Relaxed structures: In7PAs6

In In7PAs6, one In atom in 14 (site 1 of 3) was replaced by Zn or Pb. All runs used one cell of 28 atoms, in which the atoms and the lattice relaxed.

Zn substituting for In (site 1 of 3) in In7PAs6 (R3), 1 in 14, relaxed in r2SCAN:
{"group": "R3", "cell": {"a": 11.279, "c": 21.017}, "sites": [["As", "9b", 0.0451, 0.2235, 0.1637], ["As", "9b", 0.0479, 0.2391, 0.666], ["As", "9b", 0.143, 0.7147, 0.0015], ["As", "9b", 0.1436, 0.7156, 0.5015], ["In", "3a", 0, 0, 0.6221], ["In", "9b", 0.0475, 0.2365, 0.2885], ["In", "9b", 0.0494, 0.2424, 0.7916], ["In", "9b", 0.1477, 0.7178, 0.1272], ["In", "9b", 0.1494, 0.7112, 0.6272], ["P", "3a", 0, 0, 0.0064], ["P", "3a", 0, 0, 0.5004], ["Zn", "3a", 0, 0, 0.1194]]}

Zn substituting for In (site 1 of 3) in In7PAs6 (R3), 1 in 14, relaxed in PBEsol:
{"group": "R3", "cell": {"a": 11.228, "c": 20.937}, "sites": [["As", "9b", 0.0449, 0.2223, 0.1636], ["As", "9b", 0.048, 0.2392, 0.6659], ["As", "9b", 0.143, 0.7145, 0.0017], ["As", "9b", 0.1436, 0.7156, 0.5015], ["In", "3a", 0, 0, 0.6221], ["In", "9b", 0.0473, 0.2364, 0.2884], ["In", "9b", 0.0494, 0.2426, 0.7916], ["In", "9b", 0.148, 0.7181, 0.1274], ["In", "9b", 0.1495, 0.711, 0.6271], ["P", "3a", 0, 0, 0.0067], ["P", "3a", 0, 0, 0.5004], ["Zn", "3a", 0, 0, 0.119]]}

Pb substituting for In (site 1 of 3) in In7PAs6 (R3), 1 in 14, spin-polarized, relaxed in r2SCAN:
{"group": "R3", "cell": {"a": 11.437, "c": 21.196}, "sites": [["As", "9b", 0.0497, 0.238, 0.6667], ["As", "9b", 0.0512, 0.2507, 0.1681], ["As", "9b", 0.1407, 0.7132, 0.5002], ["As", "9b", 0.1438, 0.7159, 0.0005], ["In", "3a", 0, 0, 0.6223], ["In", "9b", 0.0458, 0.2346, 0.7916], ["In", "9b", 0.0494, 0.24, 0.2927], ["In", "9b", 0.1451, 0.7131, 0.625], ["In", "9b", 0.1473, 0.7104, 0.1256], ["P", "3a", 0, 0, 0.5004], ["P", "3a", 0, 0, 0.9935], ["Pb", "3a", 0, 0, 0.1225]]}

Pb substituting for In (site 1 of 3) in In7PAs6 (R3), 1 in 14, spin-polarized, relaxed in PBEsol:
{"group": "R3", "cell": {"a": 11.4, "c": 21.075}, "sites": [["As", "9b", 0.0492, 0.2378, 0.6663], ["As", "9b", 0.0511, 0.2501, 0.1676], ["As", "9b", 0.1412, 0.7135, 0.5004], ["As", "9b", 0.1437, 0.7159, 0.0004], ["In", "3a", 0, 0, 0.6221], ["In", "9b", 0.0461, 0.2344, 0.7914], ["In", "9b", 0.0493, 0.2396, 0.2927], ["In", "9b", 0.1454, 0.7132, 0.6256], ["In", "9b", 0.1471, 0.7099, 0.1257], ["P", "3a", 0, 0, 0.5002], ["P", "3a", 0, 0, 0.9945], ["Pb", "3a", 0, 0, 0.1228]]}
